Relaxed structures: Li2O

Biaxial strain was applied to Li2O in the (111) plane. Positive strain is tensile. The atoms and the rest of the lattice relaxed, so that the only stress is the imposed one.

Li2O (Fm-3m), relaxed in LAK (VASP):
{"group": "Fm-3m", "cell": {"a": 4.541}, "sites": [["Li", "8c", 0.25, 0.25, 0.25], ["O", "4a", 0, 0, 0]]}

Li2O (Fm-3m), relaxed in PBE (SIESTA):
{"group": "Fm-3m", "cell": {"a": 4.687}, "sites": [["Li", "8c", 0.25, 0.25, 0.25], ["O", "4a", 0, 0, 0]]}

Li2O (Fm-3m), -2% biaxial strain in the (111) plane, relaxed in r2SCAN (VASP):
{"group": "R-3m", "cell": {"a": 3.162, "c": 8.024}, "sites": [["Li", "6c", 0, 0, 0.2488], ["O", "3a", 0, 0, 0]]}

Li2O (Fm-3m), -2% biaxial strain in the (111) plane, relaxed in PBE+D3(BJ) (Quantum ESPRESSO):
{"group": "R-3m", "cell": {"a": 3.136, "c": 7.915}, "sites": [["Li", "6c", 0, 0, 0.2494], ["O", "3a", 0, 0, 0]]}

Li2O (Fm-3m), -2% biaxial strain in the (111) plane, relaxed in PBE (SIESTA):
{"group": "R-3m", "cell": {"a": 3.248, "c": 8.202}, "sites": [["Li", "6c", 0, 0, 0.2499], ["O", "3a", 0, 0, 0]]}

Li2O (Fm-3m), -1% biaxial strain in the (111) plane, relaxed in r2SCAN (VASP):
{"group": "R-3m", "cell": {"a": 3.195, "c": 7.978}, "sites": [["Li", "6c", 0, 0, 0.2489], ["O", "3a", 0, 0, 0]]}

Li2O (Fm-3m), -1% biaxial strain in the (111) plane, relaxed in PBE+D3(BJ) (Quantum ESPRESSO):
{"group": "R-3m", "cell": {"a": 3.168, "c": 7.872}, "sites": [["Li", "6c", 0, 0, 0.2496], ["O", "3a", 0, 0, 0]]}

Li2O (Fm-3m), -1% biaxial strain in the (111) plane, relaxed in LAK (VASP):
{"group": "R-3m", "cell": {"a": 3.189, "c": 7.958}, "sites": [["Li", "6c", 0, 0, 0.249], ["O", "3a", 0, 0, 0]]}

Li2O (Fm-3m), -1% biaxial strain in the (111) plane, relaxed in PBE (SIESTA):
{"group": "R-3m", "cell": {"a": 3.281, "c": 8.158}, "sites": [["Li", "6c", 0, 0, 0.2499], ["O", "3a", 0, 0, 0]]}

Li2O (Fm-3m), +1% biaxial strain in the (111) plane, relaxed in r2SCAN (VASP):
{"group": "R-3m", "cell": {"a": 3.259, "c": 7.857}, "sites": [["Li", "6c", 0, 0, 0.2514], ["O", "3a", 0, 0, 0]]}

Li2O (Fm-3m), +1% biaxial strain in the (111) plane, relaxed in PBE+D3(BJ) (Quantum ESPRESSO):
{"group": "R-3m", "cell": {"a": 3.232, "c": 7.804}, "sites": [["Li", "6c", 0, 0, 0.2502], ["O", "3a", 0, 0, 0]]}

Li2O (Fm-3m), +1% biaxial strain in the (111) plane, relaxed in LAK (VASP):
{"group": "R-3m", "cell": {"a": 3.253, "c": 7.843}, "sites": [["Li", "6c", 0, 0, 0.2512], ["O", "3a", 0, 0, 0]]}

Li2O (Fm-3m), +1% biaxial strain in the (111) plane, relaxed in PBE (SIESTA):
{"group": "R-3m", "cell": {"a": 3.347, "c": 8.081}, "sites": [["Li", "6c", 0, 0, 0.2501], ["O", "3a", 0, 0, 0]]}

Li2O (Fm-3m), +2% biaxial strain in the (111) plane, relaxed in r2SCAN (VASP):
{"group": "R-3m", "cell": {"a": 3.291, "c": 7.822}, "sites": [["Li", "6c", 0, 0, 0.2513], ["O", "3a", 0, 0, 0]]}

Li2O (Fm-3m), +2% biaxial strain in the (111) plane, relaxed in PBE+D3(BJ) (Quantum ESPRESSO):
{"group": "R-3m", "cell": {"a": 3.264, "c": 7.764}, "sites": [["Li", "6c", 0, 0, 0.2505], ["O", "3a", 0, 0, 0]]}

Li2O (Fm-3m), +2% biaxial strain in the (111) plane, relaxed in LAK (VASP):
{"group": "R-3m", "cell": {"a": 3.286, "c": 7.781}, "sites": [["Li", "6c", 0, 0, 0.2528], ["O", "3a", 0, 0, 0]]}

Li2O (Fm-3m), +2% biaxial strain in the (111) plane, relaxed in PBE (SIESTA):
{"group": "R-3m", "cell": {"a": 3.38, "c": 8.026}, "sites": [["Li", "6c", 0, 0, 0.25], ["O", "3a", 0, 0, 0]]}

Li2O (Fm-3m), +2% biaxial strain in the (111) plane, other dimensions held, relaxed in r2SCAN (VASP):
{"group": "R-3m", "cell": {"a": 3.291, "c": 7.904}, "sites": [["Li", "6c", 0, 0, 0.2514], ["O", "3a", 0, 0, 0]]}

Li2O (Fm-3m), +2% biaxial strain in the (111) plane, other dimensions held, relaxed in PBE+D3(BJ) (Quantum ESPRESSO):
{"group": "R-3m", "cell": {"a": 3.264, "c": 7.838}, "sites": [["Li", "6c", 0, 0, 0.2502], ["O", "3a", 0, 0, 0]]}

Li2O (Fm-3m), +2% biaxial strain in the (111) plane, other dimensions held, relaxed in LAK (VASP):
{"group": "R-3m", "cell": {"a": 3.286, "c": 7.89}, "sites": [["Li", "6c", 0, 0, 0.2513], ["O", "3a", 0, 0, 0]]}

Li2O (Fm-3m), +2% biaxial strain in the (111) plane, other dimensions held, relaxed in PBE (SIESTA):
{"group": "R-3m", "cell": {"a": 3.38, "c": 8.118}, "sites": [["Li", "6c", 0, 0, 0.25], ["O", "3a", 0, 0, 0]]}
